Relaxed structures: Nb2Co3Zn2

Films of Nb2Co3Zn2 with (0001) faces were cut to different thicknesses. Each has the bulk's composition, and bare surfaces. Indices refer to the conventional cell of the ordered crystal (R-3m). The in-plane lattice was held at the bulk's, and all atoms relaxed.

Nb2Co3Zn2 (R-3m), spin-polarized, relaxed in PBEsol:
{"group": "R-3m", "cell": {"a": 4.183, "c": 18.972}, "sites": [["Co", "3a", 0, 0, 0], ["Co", "6c", 0, 0, 0.2607], ["Nb", "6c", 0, 0, 0.3882], ["Zn", "6c", 0, 0, 0.1332]]}

The (0001) surface of Nb2Co3Zn2 (R-3m), 6.3 Å film, spin-polarized, relaxed in PBEsol:
7
Lattice="4.1831 0 0 -2.0916 3.6227 0 0 0 18.0529" pbc="T T F"
Zn 0 2.415 6.541
Co 0 0 7.612
Nb 2.092 1.208 7.98
Co 0 2.415 9.026
Nb 0 0 10.073
Co 2.092 1.208 10.441
Zn 0 2.415 11.512

The (0001) surface of Nb2Co3Zn2 (R-3m), 6.3 Å film, spin-polarized, relaxed in r2SCAN (doubtful):
7
Lattice="4.2235 0 0 -2.1117 3.6576 0 0 0 18.0529" pbc="T T F"
Zn 0 2.438 6.538
Co 0 0 7.599
Nb 2.112 1.219 7.985
Co 0 2.438 9.026
Nb 0 0 10.068
Co 2.112 1.219 10.454
Zn 0 2.438 11.514

The (0001) surface of Nb2Co3Zn2 (R-3m), 12.6 Å film, spin-polarized, relaxed in PBEsol:
14
Lattice="4.1831 0 0 -2.0916 3.6227 0 0 0 24.3771" pbc="T T F"
Zn 0 2.415 6.553
Co 0 0 7.6
Nb 2.092 1.208 7.944
Co 0 2.415 9.073
Nb 0 0 10.022
Co 2.092 1.208 10.4
Zn 0 2.415 11.558
Zn 2.092 1.208 12.819
Co 0 2.415 13.978
Nb 0 0 14.355
Co 2.092 1.208 15.304
Nb 0 2.415 16.433
Co 0 0 16.777
Zn 2.092 1.208 17.824

The (0001) surface of Nb2Co3Zn2 (R-3m), 19.0 Å film, spin-polarized, relaxed in PBEsol:
21
Lattice="4.1831 0 0 -2.0916 3.6227 0 0 0 30.7012" pbc="T T F"
Zn 0 2.415 6.554
Co 0 0 7.601
Nb 2.092 1.208 7.944
Co 0 2.415 9.073
Nb 0 0 10.023
Co 2.092 1.208 10.4
Zn 0 2.415 11.555
Zn 2.092 1.208 12.82
Co 0 2.415 13.973
Nb 0 0 14.31
Co 2.092 1.208 15.351
Nb 0 2.415 16.391
Co 0 0 16.728
Zn 2.092 1.208 17.881
Zn 0 0 19.146
Co 2.092 1.208 20.301
Nb 0 2.415 20.678
Co 0 0 21.628
Nb 2.092 1.208 22.757
Co 0 2.415 23.1
Zn 0 0 24.147
